Crystal record: MgCdZn5S7 (R3m)

MgCdZn5S7 was built from MgCdZn5O7 (R3m; itself made from ZnO by substitution) by replacing O by S.

HSE06: hybrid DFT (our DFT code), gave the structure
r2SCAN: meta-GGA DFT (our DFT code), relaxed for itself
MACE-MPA-0: machine-learned potential, relaxed for itself

Computing times, on virtual CPUs of a shared AMD EPYC server
Method | k-points | One run
HSE06 (our DFT code) | 4×4×4 | 2.5 min on 4 CPUs
r2SCAN (our DFT code) | 7×7×7 | 3.9 min on 1 CPU
SCAN+rVV10 (VASP) | 7×7×7 | not given
r2SCAN+D3(BJ) (our DFT code) | 7×7×7 | 1.9 min on 1 CPU
MACE-MPA-0 | n/a | under 1 s on 1 CPU
One run is the wall time to compute the 14-atom cell from scratch, at fixed geometry with those k-points, plus any analysis of its bands, orbitals and charges, which differs between methods. Semilocal runs correct the energies, forces and stresses of HSE06 (our DFT code) for a coarse k-mesh, and a single run's time leaves them out.

The formation energy's elemental references include the S8 molecule. The HSE06 k-mesh is coarse, which can put its gap about 0.05 eV off.

Property | HSE06 | r2SCAN | MACE-MPA-0
Band gap (eV) | 2.90 | 2.33 | n/a
Formation energy (eV/atom) | −1.017 | −1.050 | −0.861
Volume per atom (Å³) | 21.08 | 20.76 | 21.44
Bulk modulus (GPa) | n/a | n/a | 64
Harmonic-mean electron mass (m_e) | n/a | 0.215 | n/a
Harmonic-mean hole mass (m_e) | n/a | 0.62 | n/a

In HSE06 the gap is direct. The hybrid DD-PBE0 in our DFT code has no result, as it needs a permittivity, and no sound one was reached.

At 0 K, HSE06 finds no imaginary vibration at the zone centre.

data_MgCdZn5S7
_symmetry_space_group_name_H-M 'R3m'
_symmetry_Int_Tables_number 160
_cell_length_a 3.898
_cell_length_b 3.898
_cell_length_c 67.292
_cell_angle_alpha 90
_cell_angle_beta 90
_cell_angle_gamma 120
loop_
_atom_site_label
_atom_site_fract_x
_atom_site_fract_y
_atom_site_fract_z
S1 0 0 0.6791
S2 0 0 0.3919
S3 0 0 0.1047
S4 0 0 0.8175
S5 0 0 0.5377
S6 0 0 0.2536
S7 0 0 0.9664
Mg1 0 0 0.574
Zn1 0 0 0.0012
Zn2 0 0 0.714
Zn3 0 0 0.4268
Zn4 0 0 0.1396
Zn5 0 0 0.2884
Cd1 0 0 0.8552

Mg has 4 S at 2.41 to 2.44 Å; Zn has 4 S at 2.35 to 2.38 Å; Cd has 4 S at 2.49 to 2.53 Å.